Relaxed structures from a DFT study of P on O's site in Sc2O3 (Ia-3)

They can include metastable forms and reference structures, such as a clean host or a free molecule. Learned potentials proposed many of the starting structures, and made any amorphous part.

A periodic cell (O47PSc32, charge -1), relaxed in r2SCAN:
80
Lattice="0 0 -9.8336 0 9.8336 0 9.8336 0 0" pbc="T T T"
Sc 7.337 2.097 -9.798
Sc 2.448 2.821 -9.806
Sc 9.812 4.972 -9.787
Sc 7.358 7.034 -9.821
Sc 0.003 9.823 -9.824
O 3.544 1.288 -8.92
O 6.288 3.625 -8.865
O 1.385 6.226 -8.912
O 8.45 8.532 -8.921
O 8.891 1.396 -8.556
O 3.996 8.404 -8.583
O 6.193 0.916 -8.468
O 0.904 3.538 -8.549
O 5.86 6.281 -8.533
O 1.301 8.856 -8.465
O 3.631 3.97 -8.437
O 8.534 5.866 -8.4
Sc 4.944 2.451 -7.742
Sc 0.006 7.357 -7.731
Sc 2.12 4.954 -7.404
Sc 2.851 9.795 -7.422
Sc 7.69 9.805 -7.41
Sc 7.044 4.888 -7.341
Sc 0.02 2.423 -7.009
Sc 4.919 7.353 -7.033
O 1.336 0.904 -6.475
O 4.089 1.306 -6.278
O 8.577 3.945 -6.252
O 3.646 5.845 -6.316
O 8.834 8.363 -6.266
O 6.196 8.854 -6.328
O 5.878 3.496 -6.184
O 0.94 6.307 -6.192
O 8.363 1.225 -5.96
O 1.494 3.678 -5.977
O 6.322 6.181 -5.86
O 3.53 8.517 -5.868
Sc 2.628 2.19 -5.098
Sc 0.024 9.716 -5.071
Sc 7.433 2.771 -4.863
Sc 4.949 4.912 -4.908
Sc 2.468 6.999 -4.924
Sc 7.381 7.692 -4.922
Sc 4.939 9.796 -4.917
Sc 0.056 4.816 -4.848
O 6.334 1.268 -3.966
O 3.58 3.639 -4.007
O 8.474 6.209 -3.995
O 1.407 8.514 -4
P 0.733 1.732 -3.794
O 3.679 0.926 -3.566
O 3.982 6.297 -3.624
O 5.872 8.413 -3.629
O 8.548 8.862 -3.566
O 8.765 3.645 -3.491
O 6.182 3.979 -3.507
O 1.305 5.836 -3.512
Sc 4.924 2.442 -2.815
Sc 0.005 7.379 -2.827
Sc 2.096 0.04 -2.505
Sc 2.802 4.872 -2.464
Sc 7.068 9.828 -2.47
Sc 7.689 4.977 -2.447
Sc 4.9 7.378 -2.115
Sc 9.746 2.57 -1.799
O 6.164 5.884 -1.373
O 3.627 8.896 -1.417
O 8.493 0.937 -1.312
O 5.844 1.387 -1.294
O 3.97 3.509 -1.289
O 1.287 4.069 -1.292
O 8.873 6.36 -1.278
O 0.94 8.461 -1.316
O 1.372 1.308 -0.868
O 3.509 6.192 -0.947
O 6.312 8.546 -0.948
O 8.333 3.726 -0.819
Sc 4.91 4.919 0
Sc 2.452 7.73 -0.041
Sc 4.906 9.828 -0.041

A periodic cell (O47PSc32, charge +1), relaxed in r2SCAN:
80
Lattice="0 0 -9.8336 0 9.8336 0 9.8336 0 0" pbc="T T T"
Sc 7.325 2.081 -9.796
Sc 2.502 2.831 -9.793
Sc 0.003 4.977 -9.777
Sc 7.368 7.027 -9.828
Sc 9.819 9.773 -9.79
O 3.543 1.291 -8.898
O 6.303 3.618 -8.87
O 1.392 6.228 -8.894
O 8.439 8.518 -8.901
O 8.9 1.389 -8.56
O 0.927 3.523 -8.56
O 3.984 8.419 -8.569
O 6.187 0.915 -8.463
O 5.869 6.29 -8.547
O 3.65 3.984 -8.438
O 8.545 5.858 -8.402
O 1.292 8.866 -8.432
Sc 4.94 2.451 -7.737
Sc 9.831 7.363 -7.725
Sc 7.047 4.894 -7.36
Sc 2.157 4.971 -7.414
Sc 2.827 9.815 -7.392
Sc 7.662 9.788 -7.407
Sc 0.017 2.428 -7.028
Sc 4.919 7.363 -7.041
O 1.323 0.913 -6.361
O 3.651 5.867 -6.287
O 6.178 8.863 -6.294
O 4.056 1.351 -6.249
O 5.862 3.508 -6.19
O 8.571 3.941 -6.243
O 0.957 6.349 -6.187
O 8.822 8.362 -6.237
O 8.345 1.214 -5.969
O 1.494 3.709 -5.987
O 6.331 6.186 -5.87
O 3.518 8.534 -5.867
Sc 2.616 2.266 -5.089
Sc 9.781 9.716 -5.055
Sc 7.342 2.727 -4.962
Sc 0.077 4.942 -4.955
Sc 4.97 4.947 -4.897
Sc 2.486 7.048 -4.9
Sc 7.35 7.68 -4.899
Sc 4.891 9.8 -4.907
O 6.276 1.255 -3.973
O 3.609 3.669 -3.998
O 8.463 6.117 -3.974
O 1.387 8.639 -3.971
P 0.421 2.063 -3.868
O 3.517 0.992 -3.573
O 9.06 3.31 -3.592
O 3.99 6.314 -3.617
O 5.844 8.427 -3.62
O 8.529 8.835 -3.552
O 6.3 3.934 -3.527
O 1.304 5.878 -3.522
Sc 4.92 2.449 -2.815
Sc 9.83 7.378 -2.802
Sc 2.805 4.9 -2.454
Sc 7.046 9.818 -2.459
Sc 2.122 0.005 -2.405
Sc 7.714 4.933 -2.408
Sc 4.918 7.371 -2.106
Sc 9.814 2.488 -1.626
O 6.211 5.846 -1.408
O 3.614 8.905 -1.422
O 8.5 0.898 -1.3
O 5.835 1.377 -1.299
O 3.992 3.524 -1.297
O 1.309 4.053 -1.291
O 8.889 6.334 -1.276
O 0.947 8.431 -1.288
O 1.422 1.26 -0.863
O 8.358 3.697 -0.853
O 3.537 6.201 -0.938
O 6.3 8.534 -0.938
Sc 4.931 4.914 -0.001
Sc 2.463 7.715 -0.006
Sc 4.907 9.824 -0.016

A periodic cell (O47PSc32, charge +3), relaxed in r2SCAN:
80
Lattice="0 0 -9.8336 0 9.8336 0 9.8336 0 0" pbc="T T T"
Sc 2.516 2.81 -9.789
Sc 9.832 4.957 -9.762
Sc 7.378 7.015 -9.825
O 8.498 8.506 -8.96
O 3.535 1.278 -8.894
O 6.335 3.61 -8.901
O 1.438 6.214 -8.887
O 8.931 1.378 -8.615
O 6.204 0.911 -8.5
O 5.866 6.288 -8.547
O 3.986 8.427 -8.549
O 0.992 3.541 -8.378
O 3.663 3.976 -8.435
O 8.562 5.855 -8.393
O 1.301 8.906 -8.426
Sc 4.974 2.442 -7.772
Sc 0.014 7.381 -7.758
Sc 2.18 5.001 -7.464
Sc 7.635 9.726 -7.485
Sc 7.027 4.902 -7.38
Sc 2.829 9.802 -7.384
Sc 9.731 2.379 -7.045
Sc 4.906 7.332 -7.039
O 4.111 1.327 -6.259
O 8.54 3.948 -6.251
O 3.634 5.825 -6.267
O 6.183 8.825 -6.328
O 1.343 0.987 -6.206
O 5.838 3.507 -6.206
O 0.982 6.271 -6.229
O 8.869 8.338 -6.237
O 8.212 1.153 -6.081
O 6.332 6.179 -5.862
O 3.521 8.527 -5.858
O 1.143 3.43 -5.311
Sc 9.732 9.733 -5.073
Sc 2.812 2.109 -4.998
Sc 7.293 2.705 -5.009
Sc 9.729 5.163 -4.972
Sc 4.979 4.944 -4.885
Sc 2.488 7.045 -4.89
Sc 7.329 7.703 -4.915
Sc 4.961 9.751 -4.923
P 0.281 2.421 -4.31
O 6.294 1.248 -3.969
O 3.611 3.643 -3.988
O 1.364 8.655 -3.985
O 8.386 6.206 -3.913
O 3.591 0.951 -3.559
O 9.073 3.461 -3.558
O 3.973 6.306 -3.612
O 5.865 8.412 -3.621
O 8.55 8.914 -3.574
O 6.311 3.925 -3.527
O 1.256 5.908 -3.531
Sc 4.973 2.466 -2.776
Sc 9.831 7.419 -2.769
Sc 2.795 4.922 -2.451
Sc 7.046 9.816 -2.454
Sc 7.708 4.944 -2.382
Sc 2.194 9.763 -2.418
Sc 4.943 7.348 -2.104
Sc 0.035 2.521 -1.78
O 8.579 0.943 -1.412
O 6.22 5.834 -1.395
O 3.652 8.871 -1.415
O 5.868 1.372 -1.296
O 3.982 3.521 -1.29
O 1.316 4.026 -1.263
O 8.917 6.311 -1.253
O 0.992 8.425 -1.283
O 1.456 1.278 -1.008
O 8.444 3.659 -0.876
O 3.543 6.191 -0.939
O 6.321 8.527 -0.936
Sc 7.364 2.081 -0.004
Sc 4.936 4.906 -0.004
Sc 2.501 7.712 0
Sc 0.024 9.797 -0.011
Sc 4.926 9.815 -0.015

A periodic cell (O47PSc32, atomic moments summing to 0.7 μB), relaxed in r2SCAN:
80
Lattice="0 0 -9.8336 0 9.8336 0 9.8336 0 0" pbc="T T T"
Sc 7.324 2.084 -9.793
Sc 2.479 2.832 -9.793
Sc 9.831 4.98 -9.774
Sc 7.362 7.024 -9.829
Sc 9.823 9.798 -9.802
O 3.54 1.291 -8.912
O 6.296 3.622 -8.866
O 1.394 6.228 -8.893
O 8.442 8.524 -8.911
O 3.991 8.412 -8.578
O 6.189 0.914 -8.46
O 8.893 1.394 -8.549
O 0.916 3.53 -8.544
O 5.861 6.287 -8.541
O 3.639 3.982 -8.432
O 8.54 5.864 -8.401
O 1.296 8.864 -8.447
Sc 4.941 2.455 -7.742
Sc 0.003 7.357 -7.724
Sc 2.135 4.959 -7.395
Sc 2.842 9.806 -7.41
Sc 7.678 9.799 -7.404
Sc 7.042 4.895 -7.348
Sc 0.018 2.427 -7.012
Sc 4.919 7.359 -7.036
O 1.332 0.908 -6.426
O 4.081 1.325 -6.268
O 8.575 3.951 -6.251
O 3.648 5.856 -6.299
O 8.825 8.361 -6.255
O 6.186 8.864 -6.309
O 5.876 3.501 -6.186
O 0.946 6.324 -6.183
O 1.485 3.684 -5.959
O 8.368 1.222 -5.95
O 6.324 6.187 -5.863
O 3.521 8.524 -5.866
Sc 2.64 2.225 -5.106
Sc 9.822 9.698 -5.079
Sc 7.403 2.757 -4.897
Sc 0.06 4.87 -4.882
Sc 4.962 4.926 -4.899
Sc 2.478 7.02 -4.909
Sc 7.362 7.691 -4.909
Sc 4.914 9.796 -4.91
O 6.304 1.265 -3.971
O 3.588 3.654 -4.003
O 8.462 6.173 -3.983
O 1.397 8.58 -3.989
P 0.6 1.866 -3.815
O 3.59 0.96 -3.573
O 3.989 6.304 -3.618
O 5.856 8.421 -3.621
O 8.541 8.859 -3.561
O 8.884 3.518 -3.519
O 6.231 3.96 -3.513
O 1.305 5.861 -3.509
Sc 4.92 2.449 -2.817
Sc -0.001 7.38 -2.814
Sc 2.807 4.89 -2.454
Sc 7.052 9.828 -2.464
Sc 2.103 0.026 -2.449
Sc 7.719 4.932 -2.436
Sc 4.91 7.37 -2.106
Sc 9.77 2.541 -1.692
O 6.195 5.856 -1.394
O 3.613 8.908 -1.422
O 8.491 0.917 -1.297
O 5.835 1.385 -1.298
O 3.981 3.516 -1.293
O 1.303 4.065 -1.28
O 8.886 6.341 -1.279
O 0.938 8.453 -1.302
O 1.392 1.292 -0.871
O 3.523 6.2 -0.936
O 6.305 8.538 -0.941
O 8.345 3.714 -0.811
Sc 4.922 4.916 -0.002
Sc 2.454 7.727 -0.023
Sc 4.905 9.829 -0.029

A periodic cell (O47PSc32, charge +2, atomic moments summing to 0.6 μB), relaxed in r2SCAN:
80
Lattice="0 0 -9.8336 0 9.8336 0 9.8336 0 0" pbc="T T T"
Sc 7.334 2.088 -9.811
Sc 2.514 2.832 -9.788
Sc 4.923 4.923 -9.826
Sc 0.008 4.992 -9.767
Sc 7.366 7.033 -9.824
Sc 2.474 7.707 -9.825
Sc 9.83 9.788 -9.812
O 3.537 1.29 -8.897
O 6.307 3.622 -8.883
O 1.413 6.218 -8.867
O 8.457 8.524 -8.929
O 8.909 1.391 -8.585
O 3.983 8.429 -8.561
O 6.189 0.923 -8.476
O 0.935 3.524 -8.529
O 5.864 6.297 -8.545
O 3.643 3.985 -8.426
O 8.548 5.862 -8.402
O 1.291 8.89 -8.427
Sc 4.944 2.455 -7.757
Sc 0.002 7.372 -7.748
Sc 2.138 4.937 -7.379
Sc 7.036 4.907 -7.37
Sc 2.825 9.812 -7.393
Sc 7.647 9.777 -7.441
Sc 9.823 2.426 -7.03
Sc 4.906 7.355 -7.04
O 1.333 0.93 -6.284
O 3.633 5.854 -6.278
O 8.811 8.343 -6.256
O 6.171 8.859 -6.305
O 4.065 1.36 -6.25
O 5.838 3.515 -6.202
O 8.549 3.939 -6.243
O 0.951 6.351 -6.196
O 8.31 1.2 -6.008
O 1.421 3.667 -5.869
O 6.319 6.186 -5.868
O 3.513 8.539 -5.866
Sc 2.683 2.216 -5.075
Sc 9.761 9.674 -5.101
Sc 7.291 2.724 -4.999
Sc 0.029 5.022 -4.985
Sc 4.961 4.953 -4.893
Sc 2.488 7.053 -4.897
Sc 7.33 7.682 -4.907
Sc 4.908 9.784 -4.911
O 6.27 1.256 -3.977
P 0.302 2.095 -3.959
O 3.601 3.662 -3.988
O 8.438 6.137 -3.957
O 1.376 8.647 -3.973
O 3.518 0.992 -3.577
O 9.058 3.302 -3.592
O 3.985 6.321 -3.614
O 5.848 8.428 -3.62
O 8.538 8.864 -3.572
O 6.304 3.932 -3.532
O 1.287 5.885 -3.529
Sc 4.931 2.46 -2.8
Sc 9.829 7.39 -2.791
Sc 2.809 4.922 -2.453
Sc 7.045 9.825 -2.462
Sc 7.698 4.953 -2.395
Sc 2.158 9.799 -2.4
Sc 4.926 7.37 -2.101
Sc 0.01 2.532 -1.626
O 8.539 0.932 -1.357
O 6.209 5.849 -1.401
O 3.63 8.895 -1.415
O 5.847 1.378 -1.301
O 3.991 3.532 -1.29
O 1.317 4.059 -1.289
O 8.891 6.338 -1.268
O 0.964 8.425 -1.282
O 1.44 1.272 -0.919
O 8.384 3.7 -0.858
O 3.536 6.205 -0.937
O 6.309 8.54 -0.941
Sc 4.916 9.825 -0.013

A periodic cell (O47PSc32, charge +5), relaxed in r2SCAN:
80
Lattice="0 0 -9.8336 0 9.8336 0 9.8336 0 0" pbc="T T T"
Sc 4.917 0.029 -9.792
Sc 7.319 2.166 -9.809
Sc 0.018 4.937 -9.778
Sc 2.63 7.637 -9.696
Sc 0.081 0.118 -9.587
O 3.505 1.29 -8.917
O 6.354 3.643 -8.915
O 1.409 6.221 -8.899
O 8.493 8.62 -8.893
O 8.864 1.464 -8.562
O 0.973 3.517 -8.558
O 5.893 6.322 -8.562
O 6.204 0.96 -8.462
O 3.661 3.995 -8.461
O 4.026 8.445 -8.525
O 1.347 8.892 -8.479
O 8.561 5.889 -8.45
Sc 4.953 2.511 -7.758
Sc 0.005 7.339 -7.741
Sc 2.862 0.01 -7.385
Sc 7.67 0.014 -7.38
Sc 2.152 4.935 -7.394
Sc 7.057 4.926 -7.389
Sc 0.014 2.515 -7.029
Sc 4.945 7.347 -7.038
O 4.056 1.4 -6.275
O 8.561 3.962 -6.321
O 3.661 5.864 -6.318
O 6.201 8.891 -6.312
O 1.362 0.983 -6.248
O 5.885 3.534 -6.223
O 0.967 6.334 -6.221
O 8.875 8.394 -6.201
O 1.422 3.65 -5.889
O 6.349 6.215 -5.875
O 3.519 8.56 -5.875
O 8.509 1.235 -5.85
Sc 0.091 9.712 -5.181
Sc 2.682 2.252 -5.123
Sc 0.024 4.914 -4.993
Sc 7.315 7.681 -4.966
Sc 4.911 9.818 -4.982
Sc 7.388 2.776 -4.946
Sc 4.972 4.941 -4.936
Sc 2.508 7.021 -4.948
O 6.232 1.292 -4.002
O 3.585 3.675 -4.013
O 8.463 6.23 -3.986
O 1.378 8.568 -3.947
O 9.004 3.471 -3.667
O 5.833 8.439 -3.655
O 3.49 1.038 -3.61
O 1.339 5.798 -3.574
O 4.009 6.32 -3.636
O 6.27 3.97 -3.546
O 8.531 8.992 -3.404
Sc 0.047 7.125 -2.865
Sc 4.926 2.537 -2.834
Sc 6.721 0.005 -2.468
P 9.506 0.068 -2.537
Sc 2.875 4.936 -2.473
Sc 7.721 4.921 -2.468
Sc 2.295 9.825 -2.463
Sc 0.067 2.723 -2.053
Sc 4.938 7.316 -2.109
O 8.54 0.853 -1.553
O 0.383 8.842 -1.573
O 1.334 4.084 -1.369
O 6.261 5.869 -1.403
O 3.54 8.833 -1.351
O 5.832 1.413 -1.289
O 4.01 3.548 -1.311
O 8.961 6.301 -1.29
O 1.392 1.343 -1.082
O 8.478 3.598 -0.961
O 3.575 6.202 -0.93
O 6.249 8.556 -0.936
Sc 2.512 2.843 -0.012
Sc 4.962 4.926 -0.006
Sc 7.4 7.071 -0.003

A periodic cell (O47PSc32, charge +4, atomic moments summing to 0.5 μB), relaxed in r2SCAN:
80
Lattice="0 0 -9.8336 0 9.8336 0 9.8336 0 0" pbc="T T T"
Sc 4.898 0.033 -9.801
Sc 7.324 2.168 -9.814
Sc 0.011 4.912 -9.799
Sc 2.607 7.66 -9.718
Sc 0.089 0.132 -9.552
O 3.504 1.298 -8.916
O 6.349 3.648 -8.923
O 1.399 6.221 -8.912
O 8.482 8.617 -8.878
O 8.854 1.478 -8.551
O 0.972 3.522 -8.563
O 5.891 6.328 -8.568
O 6.198 0.958 -8.455
O 3.664 4.004 -8.468
O 8.56 5.89 -8.46
O 4.019 8.443 -8.536
O 1.347 8.881 -8.473
Sc 4.935 2.504 -7.745
Sc 0.006 7.349 -7.733
Sc 2.866 0.023 -7.376
Sc 7.686 0.022 -7.367
Sc 2.153 4.938 -7.402
Sc 7.053 4.931 -7.4
Sc 0.025 2.518 -7.033
Sc 4.948 7.358 -7.04
O 1.342 0.971 -6.313
O 4.039 1.393 -6.261
O 8.568 3.98 -6.341
O 3.661 5.874 -6.327
O 6.219 8.885 -6.322
O 5.889 3.539 -6.233
O 0.969 6.337 -6.223
O 8.898 8.423 -6.172
O 1.429 3.655 -5.902
O 6.352 6.215 -5.879
O 3.529 8.563 -5.871
O 8.506 1.266 -5.844
Sc 0.101 9.784 -5.134
Sc 4.925 0.014 -4.987
Sc 2.607 2.228 -5.036
Sc 0.032 4.905 -5
Sc 2.508 7.031 -4.95
Sc 7.328 7.684 -4.964
Sc 7.397 2.802 -4.949
Sc 4.96 4.934 -4.947
O 6.297 1.296 -4.008
O 3.591 3.664 -4.011
O 8.473 6.226 -3.994
O 1.377 8.566 -3.938
O 8.962 3.507 -3.68
O 5.841 8.432 -3.657
O 3.645 0.99 -3.579
O 6.259 3.987 -3.557
O 1.345 5.789 -3.581
O 4.004 6.318 -3.645
O 8.521 8.948 -3.345
Sc 0.056 7.11 -2.869
Sc 4.949 2.531 -2.844
Sc 6.706 0.004 -2.468
P 9.487 0.01 -2.47
Sc 2.259 0.081 -2.516
Sc 2.881 4.917 -2.483
Sc 7.729 4.897 -2.469
Sc 0.128 2.677 -2.144
Sc 4.909 7.33 -2.114
O 8.525 0.799 -1.504
O 0.364 8.791 -1.514
O 1.339 4.069 -1.381
O 6.252 5.875 -1.415
O 3.505 8.86 -1.367
O 5.838 1.418 -1.288
O 4.015 3.541 -1.314
O 8.954 6.283 -1.3
O 1.371 1.336 -1.023
O 8.496 3.564 -0.989
O 3.558 6.204 -0.937
O 6.23 8.554 -0.935
Sc 2.509 2.849 -0.008
Sc 4.959 4.932 -0.017
Sc 7.395 7.068 -0.014

A periodic cell (O47PSc32, charge +3), relaxed in r2SCAN:
80
Lattice="0 0 -9.8336 0 9.8336 0 9.8336 0 0" pbc="T T T"
Sc 0.001 0.032 -9.764
Sc 7.343 2.121 -9.751
Sc 4.904 4.95 -9.819
Sc 9.824 4.933 -9.825
Sc 7.343 7.048 -9.828
Sc 2.463 7.723 -9.796
O 3.519 1.326 -8.95
O 6.289 3.656 -8.871
O 1.383 6.21 -8.901
O 8.417 8.566 -8.905
O 3.985 8.464 -8.559
O 0.925 3.531 -8.531
O 5.845 6.332 -8.526
O 6.181 0.946 -8.429
O 8.852 1.385 -8.372
O 3.604 4.002 -8.442
O 8.521 5.831 -8.448
O 1.261 8.921 -8.3
Sc 9.791 7.309 -7.805
Sc 4.923 2.516 -7.739
Sc 2.898 0.049 -7.458
Sc 7.018 4.923 -7.361
Sc 2.123 4.965 -7.382
Sc 7.662 9.775 -7.413
Sc 0.041 2.538 -7.008
Sc 4.893 7.381 -7.037
O 1.411 1.056 -6.33
O 8.525 3.932 -6.262
O 3.647 5.861 -6.296
O 8.798 8.351 -6.293
O 6.135 8.927 -6.29
O 4.037 1.424 -6.232
O 5.857 3.543 -6.174
O 0.949 6.441 -6.188
O 3.415 8.579 -5.867
O 1.391 3.721 -5.838
O 6.317 6.237 -5.847
O 8.626 1.143 -5.538
Sc 0.536 9.305 -5.491
Sc 2.618 2.244 -5.064
Sc 4.951 4.953 -4.896
Sc 9.817 5.008 -4.919
Sc 2.539 6.966 -4.881
Sc 7.307 7.745 -4.941
Sc 4.849 9.827 -4.895
Sc 7.327 2.865 -4.818
P 9.082 0.867 -3.956
O 6.154 1.331 -4.002
O 3.54 3.697 -3.977
O 8.447 6.351 -3.929
O 1.472 8.513 -3.904
O 8.622 9.131 -3.654
O 3.414 1.035 -3.572
O 8.957 3.667 -3.595
O 4.017 6.324 -3.598
O 5.879 8.498 -3.603
O 6.224 3.999 -3.49
O 1.283 5.892 -3.499
Sc 4.855 2.507 -2.795
Sc 0.047 7.363 -2.751
Sc 6.948 0.117 -2.41
Sc 2.79 4.953 -2.425
Sc 7.72 5.005 -2.436
Sc 2.138 9.782 -2.381
Sc 4.934 7.394 -2.09
Sc 9.675 2.554 -2.003
O 1.247 4.007 -1.385
O 6.199 5.89 -1.374
O 3.624 8.919 -1.393
O 5.826 1.445 -1.28
O 3.945 3.569 -1.284
O 8.898 6.341 -1.264
O 8.492 0.92 -1.212
O 0.93 8.462 -1.212
O 1.333 1.334 -1.076
O 8.392 3.651 -0.905
O 3.516 6.245 -0.923
O 6.304 8.586 -0.936
Sc 4.922 0.025 -0.005
Sc 2.438 2.837 -0.026

A periodic cell (O47PSc32, charge +4, atomic moments summing to 0.7 μB), relaxed in r2SCAN:
80
Lattice="0 0 -9.8336 0 9.8336 0 9.8336 0 0" pbc="T T T"
Sc 4.938 0.029 -9.824
Sc 9.813 0.04 -9.776
Sc 7.347 2.132 -9.765
Sc 9.819 4.92 -9.83
Sc 4.899 4.952 -9.812
Sc 7.334 7.037 -9.826
Sc 2.464 7.713 -9.774
O 3.54 1.355 -8.974
O 6.296 3.665 -8.88
O 1.359 6.218 -8.883
O 8.408 8.568 -8.901
O 0.93 3.537 -8.526
O 8.496 5.815 -8.462
O 5.825 6.346 -8.516
O 3.976 8.49 -8.539
O 6.192 0.958 -8.421
O 8.862 1.394 -8.399
O 3.598 4.017 -8.429
O 1.244 8.929 -8.191
Sc 4.939 2.537 -7.753
Sc 9.728 7.286 -7.828
Sc 2.934 0.121 -7.497
Sc 7.002 4.934 -7.361
Sc 2.129 4.982 -7.381
Sc 7.677 9.796 -7.392
Sc 0.038 2.549 -7.013
Sc 4.886 7.387 -7.034
O 1.387 1.063 -6.298
O 8.522 3.958 -6.268
O 3.644 5.881 -6.27
O 8.85 8.421 -6.26
O 6.119 8.932 -6.283
O 4.05 1.437 -6.24
O 5.839 3.564 -6.181
O 0.952 6.552 -6.152
O 3.279 8.617 -5.853
O 1.387 3.752 -5.838
O 6.319 6.25 -5.845
Sc 0.918 8.993 -5.783
O 8.483 1.205 -5.522
Sc 2.633 2.266 -5.079
Sc 4.853 0.011 -4.879
Sc 7.286 2.902 -4.852
Sc 4.958 4.963 -4.885
Sc 9.802 5.01 -4.912
Sc 7.314 7.758 -4.945
Sc 2.57 6.918 -4.807
P 9.23 0.657 -4.213
O 6.195 1.335 -3.957
O 3.541 3.702 -3.972
O 8.447 6.347 -3.924
O 1.438 8.506 -3.879
O 3.406 1.04 -3.58
O 8.927 3.599 -3.613
O 4.032 6.303 -3.561
O 5.849 8.49 -3.602
O 8.52 9.182 -3.63
O 6.212 4.011 -3.484
O 1.277 5.87 -3.481
Sc 4.856 2.515 -2.782
Sc 0.046 7.35 -2.736
Sc 6.905 0.08 -2.368
Sc 2.795 4.936 -2.403
Sc 7.713 4.993 -2.428
Sc 2.164 9.761 -2.361
Sc 4.932 7.386 -2.069
Sc 9.698 2.546 -2.03
O 1.244 3.996 -1.387
O 6.198 5.884 -1.364
O 3.632 8.913 -1.372
O 8.492 0.942 -1.294
O 5.817 1.445 -1.265
O 3.945 3.572 -1.273
O 8.893 6.335 -1.258
O 0.934 8.457 -1.178
O 1.337 1.322 -1.082
O 8.409 3.642 -0.923
O 3.505 6.244 -0.901
O 6.297 8.576 -0.919
Sc 2.434 2.848 -0.028
